Relaxed structures: YInAlN3

In YInAlN3, every Al atom was replaced by B or Ga. Each began in the structure of YInAlN3, and the atoms and the lattice relaxed within its symmetry.

YInGaN3 (Imm2), held on the lattice of YInAlN3, relaxed in PBEsol (VASP):
{"group": "Imm2", "cell": {"a": 3.187, "b": 4.668, "c": 9.554}, "sites": [["Ga", "2a", 0, 0, 0.6677], ["In", "2a", 0, 0, 0.3317], ["N", "2b", 0, 0.5, 0.0142], ["N", "2b", 0, 0.5, 0.315], ["N", "2b", 0, 0.5, 0.6712], ["Y", "2a", 0, 0, 0.0002]]}
